Magnetic moments of NiS2O5 (C2/c)

The starting structure is that of CdSe2O5 (C2/c), with Cd replaced by Ni, and Se replaced by S.

VASP relaxed the atoms and the lattice in PBE+U, with PBE PAW potentials (O, S, Ni_pv), a 520 eV cutoff, Gaussian smearing of 0.05 eV, U = 6.2 eV on Ni d and 4×4×4 k-points along the computed cell's own vectors. r2SCAN was run once at that geometry, with no U, from the same starting spins. The spins are collinear and spin–orbit coupling is left out, so no moment has an orbital part. An atom's moment is the part within a sphere round it, so the atoms' moments needn't add up to the cell's. In a test, such moments on V to Ni lay typically 0.2 to 0.4 μB from measured ordered moments. In a test, a search of spin orders like the one below ended with antiparallel spins for three in four known antiferromagnets, and with parallel ones for seven in eight ferromagnets.

Computing times, on virtual CPUs of a shared Intel Xeon server
Method | k-points | Work | Runs | Total CPU time
PBE+U (VASP) | 4×4×4 | 1 cell of 16 atoms, relaxed | 5 | 48 min
r2SCAN (VASP) | 4×4×4 | 1 cell of 16 atoms, fixed geometry | 1 | 27 min
A total includes any relaxation, mostly from another method's geometry, and further runs for band edges, spin states, other properties or references, whose cells and meshes can differ.

The PBE+U formation energy is against the pure elements, each relaxed by the same method but with no U on Ni. It includes the fitted corrections of Wang et al. (2021) that the Materials Project uses: −0.687 eV for each O and −2.541 eV for each Ni. In a test on known compounds, such values lay typically 0.05 eV per atom from measured enthalpies, and over 0.18 in one case of ten. It doesn't show whether the crystal is stable against other compounds.

The crystal is monoclinic (C2/c). Its 16-atom cell in extended XYZ format, in Å:
16
Lattice="3.832 -5.1224 0.0158 3.832 5.1224 0.0158 -2.7719 0 5.2615" pbc="T T T"
O 3.139 4.312 1.331
O 1.753 -4.312 3.962
O 1.708 -0.71 1.829
O 4.57 -0.71 0.833
O 3.184 0.71 3.464
O 0.322 0.71 4.46
O 3.223 -2.222 3.912
O 0.283 -2.222 4.012
O 1.669 2.222 1.381
O 4.609 2.222 1.282
S 0.802 -1.467 0.835
S 5.476 -1.467 1.827
S 4.09 1.467 4.458
S -0.584 1.467 3.466
Ni 1.753 -0.788 3.962
Ni 3.139 0.788 1.331

Spin moments in μB, in the same order of atoms:
PBE+U: 0.00 0.00 0.00 0.00 0.00 0.00 0.02 0.02 −0.02 −0.02 0.00 0.00 0.00 0.00 1.81 −1.81
r2SCAN: 0.00 0.00 0.00 0.00 0.00 0.00 0.03 0.03 −0.03 −0.03 0.00 0.00 0.00 0.00 1.72 −1.72

Property | Method and value
Net spin moment of the 16-atom cell | PBE+U gives 0.00 μB, r2SCAN gives 0.00 μB
Formation energy | PBE+U gives −1.487 eV/atom
Volume | PBE+U gives 12.94 Å³ per atom

In PBE+U the state given has antiparallel spins that cancel, and a gap at the computed k-points. Its spins started with sizes of 3 μB on Ni. The crystal was first relaxed from a start with parallel spins, and one other pattern of signs was then tried at that geometry. That lay 2 meV per atom of Ni below the first state, so it was relaxed in its turn and is the one given. The first had parallel spins, with a net moment of 4.00 μB for this cell. So small a difference leaves the true order open. The relaxation kept the symmetry of the atoms and their starting spins. Any distortions of under 0.02 Å were then averaged out.